Relaxed structures: TaNbC

In TaNbC, every Ta atom was replaced by V or W. Each began in the structure of TaNbC, and the atoms and the lattice relaxed within its symmetry.

TaNbC (P3m1), relaxed in AM05 (Quantum ESPRESSO):
{"group": "P3m1", "cell": {"a": 3.099, "c": 4.934}, "sites": [["C", "1a", 0, 0, 0.001], ["Nb", "1c", "2/3", "1/3", 0.7481], ["Ta", "1b", "1/3", "2/3", 0.2509]]}

VNbC (P3m1), relaxed in AM05 (Quantum ESPRESSO):
{"group": "P3m1", "cell": {"a": 2.995, "c": 4.715}, "sites": [["C", "1a", 0, 0, 0.0173], ["Nb", "1c", "2/3", "1/3", 0.7411], ["V", "1b", "1/3", "2/3", 0.2417]]}

VNbC (P3m1), relaxed in WC (SIESTA):
{"group": "P3m1", "cell": {"a": 3.009, "c": 4.723}, "sites": [["C", "1a", 0, 0, 0.0175], ["Nb", "1c", "2/3", "1/3", 0.7399], ["V", "1b", "1/3", "2/3", 0.2426]]}

WNbC (P3m1), relaxed in AM05 (Quantum ESPRESSO):
{"group": "P3m1", "cell": {"a": 3.073, "c": 4.755}, "sites": [["C", "1a", 0, 0, 0.0064], ["Nb", "1c", "2/3", "1/3", 0.7459], ["W", "1b", "1/3", "2/3", 0.2476]]}

WNbC (P3m1), relaxed in WC (SIESTA):
{"group": "P3m1", "cell": {"a": 3.084, "c": 4.768}, "sites": [["C", "1a", 0, 0, 0.0068], ["Nb", "1c", "2/3", "1/3", 0.7445], ["W", "1b", "1/3", "2/3", 0.2487]]}

WNbC (P3m1), held on the lattice of TaNbC, relaxed in PBEsol (GPAW):
{"group": "P3m1", "cell": {"a": 3.102, "c": 4.933}, "sites": [["C", "1a", 0, 0, 0.0072], ["Nb", "1c", "2/3", "1/3", 0.7503], ["W", "1b", "1/3", "2/3", 0.2425]]}

WNbC (P3m1), held on the lattice of TaNbC, relaxed in AM05 (Quantum ESPRESSO):
{"group": "P3m1", "cell": {"a": 3.099, "c": 4.934}, "sites": [["C", "1a", 0, 0, 0.0072], ["Nb", "1c", "2/3", "1/3", 0.7501], ["W", "1b", "1/3", "2/3", 0.2427]]}

WNbC (P3m1), held on the lattice of TaNbC, relaxed in r2SCAN (VASP):
{"group": "P3m1", "cell": {"a": 3.123, "c": 4.964}, "sites": [["C", "1a", 0, 0, 0.008], ["Nb", "1c", "2/3", "1/3", 0.7488], ["W", "1b", "1/3", "2/3", 0.2432]]}

WNbC (P3m1), held on the lattice of TaNbC, relaxed in WC (SIESTA):
{"group": "P3m1", "cell": {"a": 3.107, "c": 4.939}, "sites": [["C", "1a", 0, 0, 0.0076], ["Nb", "1c", "2/3", "1/3", 0.7481], ["W", "1b", "1/3", "2/3", 0.2443]]}
